Relaxed structures: WIr

Films of WIr with (001) faces were cut to different thicknesses. Each has the bulk's composition, and bare surfaces. The in-plane lattice was held at the bulk's, and all atoms relaxed.

WIr (Pmma), relaxed in PBE (GPAW):
{"group": "Pmma", "cell": {"a": 4.476, "b": 2.784, "c": 4.851}, "sites": [["Ir", "2f", 0.25, 0.5, 0.3236], ["W", "2e", 0.25, 0, 0.8273]]}

The (001) surface of WIr (Pmma), 4.9 Å film, relaxed in PBE (GPAW):
4
Lattice="4.4758 0 0 0 2.7837 0 0 0 16.141" pbc="T T F"
Ir 3.357 1.392 6.629
W 1.119 0 7.23
W 3.357 0 8.911
Ir 1.119 1.392 9.512

The (001) surface of WIr (Pmma), 9.7 Å film, relaxed in PBE (GPAW):
8
Lattice="4.4758 0 0 0 2.7837 0 0 0 20.9989" pbc="T T F"
Ir 3.357 1.392 6.593
W 1.119 0 7.245
W 3.357 0 8.895
Ir 1.119 1.392 9.636
Ir 3.357 1.392 11.362
W 1.119 0 12.104
W 3.357 0 13.754
Ir 1.119 1.392 14.406

The (001) surface of WIr (Pmma), 14.6 Å film, relaxed in PBE (GPAW):
12
Lattice="4.4758 0 0 0 2.7837 0 0 0 25.8568" pbc="T T F"
Ir 3.357 1.392 6.598
W 1.119 0 7.245
W 3.357 0 8.908
Ir 1.119 1.392 9.628
Ir 3.357 1.392 11.35
W 1.119 0 12.099
W 3.357 0 13.758
Ir 1.119 1.392 14.506
Ir 3.357 1.392 16.228
W 1.119 0 16.948
W 3.357 0 18.612
Ir 1.119 1.392 19.259

The (001) surface of WIr (Pmma), 19.4 Å film, relaxed in PBE (GPAW):
16
Lattice="4.4758 0 0 0 2.7837 0 0 0 30.7147" pbc="T T F"
Ir 3.357 1.392 6.598
W 1.119 0 7.249
W 3.357 0 8.911
Ir 1.119 1.392 9.63
Ir 3.357 1.392 11.354
W 1.119 0 12.102
W 3.357 0 13.768
Ir 1.119 1.392 14.501
Ir 3.357 1.392 16.214
W 1.119 0 16.946
W 3.357 0 18.613
Ir 1.119 1.392 19.361
Ir 3.357 1.392 21.085
W 1.119 0 21.803
W 3.357 0 23.465
Ir 1.119 1.392 24.117
